Relaxed structures: Ca2MgPt4Al3

In Ca2MgPt4Al3, one Mg atom in 4 was replaced by Ag, In or Pb. All runs used one cell of 40 atoms, in which the atoms and the lattice relaxed.

Ca2MgPt4Al3 (P-4m2), relaxed in r2SCAN:
{"group": "P-4m2", "cell": {"a": 4.174, "c": 10.823}, "sites": [["Al", "1b", 0.5, 0.5, 0], ["Al", "2g", 0, 0.5, 0.6273], ["Ca", "2g", 0, 0.5, 0.253], ["Mg", "1a", 0, 0, 0], ["Pt", "1c", 0.5, 0.5, 0.5], ["Pt", "1d", 0, 0, 0.5], ["Pt", "2g", 0, 0.5, 0.8564]]}

Ca2MgPt4Al3 (P-4m2), relaxed in r2SCAN+SOC:
{"group": "P-4m2", "cell": {"a": 4.167, "c": 10.812}, "sites": [["Al", "1b", 0.5, 0.5, 0], ["Al", "2g", 0, 0.5, 0.6275], ["Ca", "2g", 0, 0.5, 0.253], ["Mg", "1a", 0, 0, 0], ["Pt", "1c", 0.5, 0.5, 0.5], ["Pt", "1d", 0, 0, 0.5], ["Pt", "2g", 0, 0.5, 0.8566]]}

Ca2MgPt4Al3 (P-4m2), relaxed in HISS:
{"group": "P-4m2", "cell": {"a": 4.153, "c": 10.896}, "sites": [["Al", "1b", 0.5, 0.5, 0], ["Al", "2g", 0, 0.5, 0.6268], ["Ca", "2g", 0, 0.5, 0.2527], ["Mg", "1a", 0, 0, 0], ["Pt", "1c", 0.5, 0.5, 0.5], ["Pt", "1d", 0, 0, 0.5], ["Pt", "2g", 0, 0.5, 0.8549]]}

Ca2MgPt4Al3 (P-4m2), relaxed in HSE06:
{"group": "P-4m2", "cell": {"a": 4.158, "c": 10.92}, "sites": [["Al", "1b", 0.5, 0.5, 0], ["Al", "2g", 0, 0.5, 0.6275], ["Ca", "2g", 0, 0.5, 0.2523], ["Mg", "1a", 0, 0, 0], ["Pt", "1c", 0.5, 0.5, 0.5], ["Pt", "1d", 0, 0, 0.5], ["Pt", "2g", 0, 0.5, 0.8553]]}

Ag substituting for Mg in Ca2MgPt4Al3 (P-4m2), 1 in 4, relaxed in r2SCAN:
{"group": "I-4m2", "cell": {"a": 8.319, "c": 21.774}, "sites": [["Ag", "2a", 0, 0, 0], ["Al", "8g", 0.2471, 0.2471, 0], ["Al", "8i", 0, 0.2497, 0.8126], ["Al", "8i", 0, 0.2507, 0.3146], ["Ca", "8i", 0, 0.2473, 0.1247], ["Ca", "8i", 0, 0.2521, 0.6262], ["Mg", "2b", 0, 0, 0.5], ["Mg", "4f", 0, 0.5, 0.5012], ["Pt", "2c", 0, 0.5, 0.25], ["Pt", "2d", 0, 0.5, 0.75], ["Pt", "4e", 0, 0, 0.2507], ["Pt", "8h", 0.2491, 0.2509, 0.25], ["Pt", "8i", 0, 0.2518, 0.4288], ["Pt", "8i", 0, 0.2556, 0.9253]]}

Ag substituting for Mg in Ca2MgPt4Al3 (P-4m2), 1 in 4, relaxed in PBEsol:
{"group": "I-4m2", "cell": {"a": 8.248, "c": 21.841}, "sites": [["Ag", "2a", 0, 0, 0], ["Al", "8g", 0.2461, 0.2461, 0], ["Al", "8i", 0, 0.2497, 0.8131], ["Al", "8i", 0, 0.251, 0.3152], ["Ca", "8i", 0, 0.2471, 0.1246], ["Ca", "8i", 0, 0.2518, 0.6263], ["Mg", "2b", 0, 0, 0.5], ["Mg", "4f", 0, 0.5, 0.5012], ["Pt", "2c", 0, 0.5, 0.25], ["Pt", "2d", 0, 0.5, 0.75], ["Pt", "4e", 0, 0, 0.2508], ["Pt", "8h", 0.249, 0.251, 0.25], ["Pt", "8i", 0, 0.252, 0.4285], ["Pt", "8i", 0, 0.2553, 0.925]]}

Ag substituting for Mg in Ca2MgPt4Al3 (P-4m2), 1 in 4, relaxed in HISS:
{"group": "I-4m2", "cell": {"a": 8.291, "c": 21.868}, "sites": [["Ag", "2a", 0, 0, 0], ["Al", "8g", 0.2467, 0.2467, 0], ["Al", "8i", 0, 0.2498, 0.8122], ["Al", "8i", 0, 0.2511, 0.3143], ["Ca", "8i", 0, 0.2467, 0.1246], ["Ca", "8i", 0, 0.2513, 0.6263], ["Mg", "2b", 0, 0, 0.5], ["Mg", "4f", 0, 0.5, 0.501], ["Pt", "2c", 0, 0.5, 0.25], ["Pt", "2d", 0, 0.5, 0.75], ["Pt", "4e", 0, 0, 0.2507], ["Pt", "8h", 0.2491, 0.2509, 0.25], ["Pt", "8i", 0, 0.2518, 0.4282], ["Pt", "8i", 0, 0.2567, 0.9244]]}

Ag substituting for Mg in Ca2MgPt4Al3 (P-4m2), 1 in 4, relaxed in HSE06:
{"group": "I-4m2", "cell": {"a": 8.305, "c": 21.893}, "sites": [["Ag", "2a", 0, 0, 0], ["Al", "8g", 0.2467, 0.2467, 0], ["Al", "8i", 0, 0.2498, 0.8125], ["Al", "8i", 0, 0.2511, 0.3145], ["Ca", "8i", 0, 0.2468, 0.1246], ["Ca", "8i", 0, 0.2514, 0.6262], ["Mg", "2b", 0, 0, 0.5], ["Mg", "4f", 0, 0.5, 0.501], ["Pt", "2c", 0, 0.5, 0.25], ["Pt", "2d", 0, 0.5, 0.75], ["Pt", "4e", 0, 0, 0.2507], ["Pt", "8h", 0.2491, 0.2509, 0.25], ["Pt", "8i", 0, 0.2518, 0.4284], ["Pt", "8i", 0, 0.2566, 0.9246]]}

In substituting for Mg in Ca2MgPt4Al3 (P-4m2), 1 in 4, relaxed in r2SCAN:
{"group": "I-4m2", "cell": {"a": 8.497, "c": 21.167}, "sites": [["Al", "8g", 0.2476, 0.2476, 0.5], ["Al", "8i", 0, 0.25, 0.8113], ["Al", "8i", 0, 0.2501, 0.3124], ["Ca", "8i", 0, 0.2503, 0.1284], ["Ca", "8i", 0, 0.251, 0.6286], ["In", "2a", 0, 0, 0], ["Mg", "2b", 0, 0, 0.5], ["Mg", "4f", 0, 0.5, 0.5006], ["Pt", "2c", 0, 0.5, 0.25], ["Pt", "2d", 0, 0.5, 0.75], ["Pt", "4e", 0, 0, 0.2504], ["Pt", "8h", 0.2495, 0.2505, 0.25], ["Pt", "8i", 0, 0.2508, 0.4291], ["Pt", "8i", 0, 0.2533, 0.9273]]}

In substituting for Mg in Ca2MgPt4Al3 (P-4m2), 1 in 4, relaxed in PBEsol:
{"group": "I-4m2", "cell": {"a": 8.274, "c": 21.845}, "sites": [["Al", "8g", 0.2476, 0.2476, 0.5], ["Al", "8i", 0, 0.2502, 0.3144], ["Al", "8i", 0, 0.2504, 0.8136], ["Ca", "8i", 0, 0.25, 0.1263], ["Ca", "8i", 0, 0.2502, 0.6268], ["In", "2a", 0, 0, 0], ["Mg", "2b", 0, 0, 0.5], ["Mg", "4f", 0, 0.5, 0.5006], ["Pt", "2c", 0, 0.5, 0.25], ["Pt", "2d", 0, 0.5, 0.75], ["Pt", "4e", 0, 0, 0.2501], ["Pt", "8h", 0.2497, 0.2503, 0.25], ["Pt", "8i", 0, 0.2509, 0.4279], ["Pt", "8i", 0, 0.2532, 0.9261]]}

In substituting for Mg in Ca2MgPt4Al3 (P-4m2), 1 in 4, relaxed in HISS:
{"group": "I-4m2", "cell": {"a": 8.312, "c": 21.874}, "sites": [["Al", "8g", 0.2477, 0.2477, 0.5], ["Al", "8i", 0, 0.2499, 0.8124], ["Al", "8i", 0, 0.2506, 0.3137], ["Ca", "8i", 0, 0.25, 0.1261], ["Ca", "8i", 0, 0.2503, 0.6268], ["In", "2a", 0, 0, 0], ["Mg", "2b", 0, 0, 0.5], ["Mg", "4f", 0, 0.5, 0.5016], ["Pt", "2c", 0, 0.5, 0.25], ["Pt", "2d", 0, 0.5, 0.75], ["Pt", "4e", 0, 0, 0.2505], ["Pt", "8h", 0.2496, 0.2504, 0.25], ["Pt", "8i", 0, 0.2516, 0.4278], ["Pt", "8i", 0, 0.2517, 0.9252]]}

In substituting for Mg in Ca2MgPt4Al3 (P-4m2), 1 in 4, relaxed in HSE06:
{"group": "I-4m2", "cell": {"a": 8.332, "c": 21.882}, "sites": [["Al", "8g", 0.2475, 0.2475, 0.5], ["Al", "8i", 0, 0.2501, 0.8127], ["Al", "8i", 0, 0.2505, 0.3139], ["Ca", "8i", 0, 0.25, 0.1261], ["Ca", "8i", 0, 0.2502, 0.6267], ["In", "2a", 0, 0, 0], ["Mg", "2b", 0, 0, 0.5], ["Mg", "4f", 0, 0.5, 0.5012], ["Pt", "2c", 0, 0.5, 0.25], ["Pt", "2d", 0, 0.5, 0.75], ["Pt", "4e", 0, 0, 0.2504], ["Pt", "8h", 0.2496, 0.2504, 0.25], ["Pt", "8i", 0, 0.2513, 0.4279], ["Pt", "8i", 0, 0.2525, 0.9256]]}

Pb substituting for Mg in Ca2MgPt4Al3 (P-4m2), 1 in 4, relaxed in r2SCAN:
{"group": "I-4m2", "cell": {"a": 8.596, "c": 20.882}, "sites": [["Al", "8g", 0.2447, 0.2447, 0.5], ["Al", "8i", 0, 0.25, 0.3114], ["Al", "8i", 0, 0.25, 0.8098], ["Ca", "8i", 0, 0.2512, 0.1298], ["Ca", "8i", 0, 0.2527, 0.6297], ["Mg", "2b", 0, 0, 0.5], ["Mg", "4f", 0, 0.5, 0.5005], ["Pb", "2a", 0, 0, 0], ["Pt", "2c", 0, 0.5, 0.25], ["Pt", "2d", 0, 0.5, 0.75], ["Pt", "4e", 0, 0, 0.2506], ["Pt", "8h", 0.2492, 0.2508, 0.25], ["Pt", "8i", 0, 0.2509, 0.4295], ["Pt", "8i", 0, 0.2563, 0.9267]]}

Pb substituting for Mg in Ca2MgPt4Al3 (P-4m2), 1 in 4, relaxed in PBEsol (doubtful: it relaxed to a cell whose proportions differ from the given one's by over 8%):
{"group": "I-4m2", "cell": {"a": 8.294, "c": 21.874}, "sites": [["Al", "8g", 0.2443, 0.2443, 0.5], ["Al", "8i", 0, 0.2499, 0.3143], ["Al", "8i", 0, 0.2509, 0.8132], ["Ca", "8i", 0, 0.2506, 0.127], ["Ca", "8i", 0, 0.2511, 0.627], ["Mg", "2b", 0, 0, 0.5], ["Mg", "4f", 0, 0.5, 0.5004], ["Pb", "2a", 0, 0, 0], ["Pt", "2c", 0, 0.5, 0.25], ["Pt", "2d", 0, 0.5, 0.75], ["Pt", "4e", 0, 0, 0.2499], ["Pt", "8h", 0.2495, 0.2505, 0.25], ["Pt", "8i", 0, 0.2511, 0.4277], ["Pt", "8i", 0, 0.2564, 0.9251]]}

Pb substituting for Mg in Ca2MgPt4Al3 (P-4m2), 1 in 4, relaxed in r2SCAN+SOC:
{"group": "I-4m2", "cell": {"a": 8.378, "c": 21.671}, "sites": [["Al", "8g", 0.2443, 0.2443, 0.5], ["Al", "8i", 0, 0.25, 0.3138], ["Al", "8i", 0, 0.2506, 0.8123], ["Ca", "8i", 0, 0.2509, 0.1271], ["Ca", "8i", 0, 0.2518, 0.6272], ["Mg", "2b", 0, 0, 0.5], ["Mg", "4f", 0, 0.5, 0.5012], ["Pb", "2a", 0, 0, 0], ["Pt", "2c", 0, 0.5, 0.25], ["Pt", "2d", 0, 0.5, 0.75], ["Pt", "4e", 0, 0, 0.2502], ["Pt", "8h", 0.2493, 0.2507, 0.25], ["Pt", "8i", 0, 0.2516, 0.4284], ["Pt", "8i", 0, 0.2552, 0.9252]]}

Pb substituting for Mg in Ca2MgPt4Al3 (P-4m2), 1 in 4, relaxed in HISS:
{"group": "I-4m2", "cell": {"a": 8.342, "c": 21.854}, "sites": [["Al", "8g", 0.2445, 0.2445, 0.5], ["Al", "8i", 0, 0.2503, 0.8117], ["Al", "8i", 0, 0.2503, 0.3138], ["Ca", "8i", 0, 0.2509, 0.1265], ["Ca", "8i", 0, 0.2516, 0.6268], ["Mg", "2b", 0, 0, 0.5], ["Mg", "4f", 0, 0.5, 0.5024], ["Pb", "2a", 0, 0, 0], ["Pt", "2c", 0, 0.5, 0.25], ["Pt", "2d", 0, 0.5, 0.75], ["Pt", "4e", 0, 0, 0.2504], ["Pt", "8h", 0.2493, 0.2507, 0.25], ["Pt", "8i", 0, 0.2524, 0.428], ["Pt", "8i", 0, 0.2524, 0.9237]]}

Pb substituting for Mg in Ca2MgPt4Al3 (P-4m2), 1 in 4, relaxed in HSE06:
{"group": "I-4m2", "cell": {"a": 8.352, "c": 21.907}, "sites": [["Al", "8g", 0.2443, 0.2443, 0.5], ["Al", "8i", 0, 0.2502, 0.314], ["Al", "8i", 0, 0.2504, 0.8122], ["Ca", "8i", 0, 0.2507, 0.1264], ["Ca", "8i", 0, 0.2515, 0.6267], ["Mg", "2b", 0, 0, 0.5], ["Mg", "4f", 0, 0.5, 0.5018], ["Pb", "2a", 0, 0, 0], ["Pt", "2c", 0, 0.5, 0.25], ["Pt", "2d", 0, 0.5, 0.75], ["Pt", "4e", 0, 0, 0.2503], ["Pt", "8h", 0.2493, 0.2507, 0.25], ["Pt", "8i", 0, 0.252, 0.428], ["Pt", "8i", 0, 0.254, 0.9241]]}
